Relaxed structures: K2PdO2

In K2PdO2, one K atom in 12 (18-fold site) was replaced by Na, Sr or Ba. All runs used one cell of 30 atoms, in which the atoms and the lattice relaxed.

Na substituting for K (18-fold site) in K2PdO2 (Cmc21), 1 in 12, relaxed in r2SCAN:
30
Lattice="4.6834 5.536 -0.0228 -4.6834 5.536 -0.0228 0 -0.0394 9.4305" pbc="T T T"
K -0.013 1.16 0.089
K -1.548 6.696 0.066
K 1.561 6.749 0.079
K -0.016 3.82 1.733
K 3.139 3.82 1.733
Na -3.122 4.078 1.727
O 0.035 0.18 2.514
O -1.596 5.716 2.491
O 1.561 5.753 2.466
Pd -0.002 6.824 3.244
Pd 3.124 6.824 3.244
Pd -3.122 6.815 3.291
O 1.561 7.917 4.009
O -1.553 7.848 4.138
O -0.009 2.312 4.161
K 1.561 4.328 4.743
K 0.001 9.88 4.739
K -1.563 4.344 4.762
K -3.122 7.188 6.443
K -0.003 7.184 6.432
K 3.125 7.184 6.432
O -1.56 5.244 7.226
O 1.561 5.223 7.197
O -0.001 10.78 7.203
Pd 0 4.182 8.034
Pd 3.123 4.182 8.034
Pd -3.122 4.2 8.06
O 1.561 3.14 8.884
O 0.008 8.728 8.928
O -1.569 3.192 8.951

Na substituting for K (18-fold site) in K2PdO2 (Cmc21), 1 in 12, relaxed in PBEsol:
30
Lattice="4.6762 5.4904 -0.0144 -4.6762 5.4904 -0.0144 0 -0.0248 9.4031" pbc="T T T"
K -0.007 1.149 0.096
K -1.552 6.64 0.082
K 1.559 6.703 0.079
K -0.018 3.822 1.725
K 3.136 3.822 1.725
Na -3.117 4.016 1.806
O 0.031 0.198 2.527
O -1.59 5.688 2.512
O 1.559 5.734 2.466
Pd -0.002 6.789 3.24
Pd 3.119 6.789 3.24
Pd -3.117 6.776 3.296
O 1.559 7.886 3.97
O -0.009 2.308 4.139
O -1.549 7.798 4.125
K 1.559 4.295 4.728
K -1.557 4.31 4.765
K -0.002 9.8 4.75
K -3.117 7.12 6.441
K -0.007 7.109 6.429
K 3.124 7.109 6.429
O -1.56 5.2 7.222
O 1.559 5.179 7.182
O 0.002 10.691 7.208
Pd -3.117 4.165 8.043
Pd 0 4.151 8.01
Pd 3.117 4.151 8.01
O 1.559 3.123 8.849
O -1.559 3.165 8.906
O 0.001 8.655 8.892

Sr substituting for K (18-fold site) in K2PdO2 (Cmc21), 1 in 12, spin-polarized, relaxed in r2SCAN:
30
Lattice="4.7832 5.3283 0.0424 -4.7832 5.3283 0.0424 0 0.0744 9.6836" pbc="T T T"
K -0.038 1.091 0.124
K -1.557 6.419 0.166
Sr -3.189 3.62 1.914
K 0.087 3.749 1.862
K 3.102 3.749 1.862
O 1.594 5.837 2.389
O -4.675 5.464 2.587
O -1.703 5.464 2.587
Pd -0.071 6.671 3.372
Pd 3.259 6.671 3.372
Pd -3.189 6.555 3.494
O 1.594 7.748 4.214
O 0.079 2.223 4.405
O -1.674 7.552 4.448
K 1.594 4.33 4.769
K -1.537 4.297 4.974
K -0.058 9.626 5.017
K -0.016 6.963 6.571
K 3.204 6.963 6.571
K -3.189 7.065 6.713
O 1.594 4.943 7.325
O -1.593 5.08 7.476
O -0.002 10.408 7.518
Pd -0.008 4.089 8.336
Pd 3.197 4.089 8.336
Pd -3.189 4.156 8.389
O 1.594 3.157 9.255
O -1.615 3.304 9.433
O 0.021 8.632 9.475
K 1.594 6.454 9.585

Sr substituting for K (18-fold site) in K2PdO2 (Cmc21), 1 in 12, spin-polarized, relaxed in PBEsol:
30
Lattice="4.7717 5.3222 0.0275 -4.7717 5.3222 0.0275 0 0.048 9.5912" pbc="T T T"
K -0.038 1.118 0.1
K -1.553 6.44 0.127
Sr -3.181 3.682 1.85
K 0.08 3.742 1.817
K 3.101 3.742 1.817
O 1.591 5.768 2.404
O 0.079 0.156 2.54
O -1.669 5.478 2.567
Pd -0.05 6.649 3.317
Pd 3.231 6.649 3.317
Pd -3.181 6.545 3.432
O 1.591 7.737 4.088
O 0.057 2.213 4.307
O -1.648 7.535 4.335
K 1.591 4.272 4.736
K -1.542 4.252 4.924
K -0.049 9.574 4.952
K -0.021 6.902 6.531
K 3.202 6.902 6.531
K -3.181 7.035 6.645
O 1.591 4.923 7.251
O -1.615 5.059 7.391
O 0.024 10.381 7.418
Pd -0.023 4.066 8.243
Pd 3.204 4.066 8.243
Pd -3.181 4.131 8.303
O 1.591 3.139 9.147
O -1.635 3.276 9.346
O 0.044 8.599 9.373
K 1.591 6.405 9.515

Ba substituting for K (18-fold site) in K2PdO2 (Cmc21), 1 in 12, spin-polarized, relaxed in r2SCAN:
30
Lattice="4.8071 5.3501 0.0363 -4.8071 5.3501 0.0363 0 0.0638 9.7378" pbc="T T T"
K -0.019 1.099 0.084
K -1.583 6.449 0.12
Ba -3.205 3.59 1.907
K 0.092 3.773 1.864
K 3.113 3.773 1.864
O 1.602 5.837 2.456
O 0.082 0.209 2.559
O -1.684 5.559 2.595
Pd -0.07 6.693 3.438
Pd 3.275 6.693 3.438
Pd -3.205 6.616 3.506
O 0.087 2.255 4.429
O 1.602 7.699 4.362
O -1.69 7.606 4.465
K 1.602 4.372 4.833
K -1.548 4.306 5.002
K -0.055 9.656 5.038
K -0.011 7 6.641
K 3.216 7 6.641
K -3.205 7.077 6.725
O 1.602 4.997 7.388
O -1.606 5.087 7.498
O 0.003 10.437 7.534
Pd -0.005 4.096 8.349
Pd 3.21 4.096 8.349
Pd -3.205 4.135 8.382
O 1.602 3.173 9.283
O -1.608 3.237 9.372
O 0.006 8.587 9.408
K 1.602 6.421 9.65

Ba substituting for K (18-fold site) in K2PdO2 (Cmc21), 1 in 12, spin-polarized, relaxed in PBEsol:
30
Lattice="4.7977 5.2977 0.0281 -4.7977 5.2977 0.0281 0 0.0486 9.6951" pbc="T T T"
K -0.022 1.1 0.067
K -1.577 6.397 0.095
K 0.088 3.742 1.833
K 3.111 3.742 1.833
Ba -3.198 3.6 1.87
O 1.599 5.781 2.45
O 0.055 0.23 2.558
O -1.654 5.527 2.586
Pd -0.052 6.628 3.408
Pd 3.25 6.628 3.408
Pd -3.199 6.543 3.474
O 1.599 7.621 4.299
O 0.068 2.204 4.386
O -1.667 7.501 4.414
K 1.599 4.286 4.812
K -1.55 4.245 4.973
K -0.05 9.543 5.001
K -0.013 6.893 6.62
K 3.211 6.892 6.62
K -3.199 6.983 6.699
O 1.599 4.916 7.341
O -1.615 5.011 7.452
O 0.015 10.308 7.48
Pd -0.012 4.042 8.309
Pd 3.21 4.042 8.309
Pd -3.199 4.084 8.353
O 1.599 3.14 9.243
O -1.613 3.22 9.361
O 0.014 8.518 9.389
K 1.599 6.342 9.605
